Computed properties of Ba2ScMoO6 (Fm-3m)

This crystal was modelled from Ca2ScMoO6 (C2/m) by replacing Ca by Ba.

How was it computed?
Our DFT code relaxed the cell in r2SCAN, with our DFT code's soft PAW datasets, plane waves to 500 eV, Gaussian smearing of 0.1 eV. A copy was also relaxed with PBEsol (our DFT code) and the machine-learned potential SevenNet-l3i5.

Computing times, on virtual CPUs of a shared AMD EPYC server
Method | k-points | One run
r2SCAN (our DFT code) | 7×7×7 | 1.8 min on 1 CPU
PBEsol (our DFT code) | 7×7×7 | 31 s on 1 CPU
OFR2 (VASP) | 7×7×7 | not given
r2SCAN+D3(BJ) (our DFT code) | 7×7×7 | 41 s on 1 CPU
HSE06 (our DFT code) | 7×7×7 | 75 s on 6 CPUs
SevenNet-l3i5 | n/a | under 1 s on 1 CPU
PBEsol+DMFT (w2dynamics) | 8×8×8 | not given
One run is the wall time to compute the 10-atom cell from scratch, at fixed geometry with those k-points, plus any analysis of its bands, orbitals and charges, which differs between methods. DMFT's k-points and times are for primitive cells, which can have fewer atoms, and one run covers its bands and all the iterations of its loop.

The density of states is a broadened average over interpolated bands, and can be 20% or more from the value at the Fermi level itself. A review of the runs doubts the band gap from HSE06 (our DFT code), as a missing or small moment may come from starting with too little spin, or none.

Where are the atoms?
data_Ba2ScMoO6
_symmetry_space_group_name_H-M 'Fm-3m'
_symmetry_Int_Tables_number 225
_cell_length_a 8.173
_cell_length_b 8.173
_cell_length_c 8.173
_cell_angle_alpha 90
_cell_angle_beta 90
_cell_angle_gamma 90
loop_
_atom_site_label
_atom_site_fract_x
_atom_site_fract_y
_atom_site_fract_z
O1 0 0 0.259
Ba1 0.25 0.25 0.25
Sc1 0 0 0
Mo1 0 0 0.5

What does the calculation predict?
Formation energy (eV/atom): r2SCAN gives −3.105, PBEsol gives −2.950
Volume per atom (Å³): r2SCAN gives 13.65, PBEsol gives 13.38, SevenNet-l3i5 gives 14.20
Bulk modulus (GPa): PBEsol gives 164
Density of states at E_F (states/eV per atom): r2SCAN gives 0.34, PBEsol gives 0.30
Shear modulus (GPa): PBEsol gives 96
Debye temperature from elasticity (K): PBEsol gives 543
Highest phonon at Γ (cm⁻¹): r2SCAN gives 765, PBEsol gives 766, SevenNet-l3i5 gives 741

It has no band gap in r2SCAN, and the states at the Fermi level are mainly Mo d. It has none in HSE06 either. Dynamical mean-field theory (PBEsol+DMFT in w2dynamics; U = 3.7 eV and J = 0.53 eV on Mo d; a static U of 8 eV on O p) describes the paramagnet at 600 K. Such results depend on U and J, and some true Mott insulators stay metals. The paramagnet is a Fermi liquid. It has a mass enhancement of 1.6 and no large unscreened d moment.

What is known of its stability?
At 0 K, r2SCAN finds no imaginary vibration at the zone centre, though SevenNet-l3i5 finds it unstable against strain.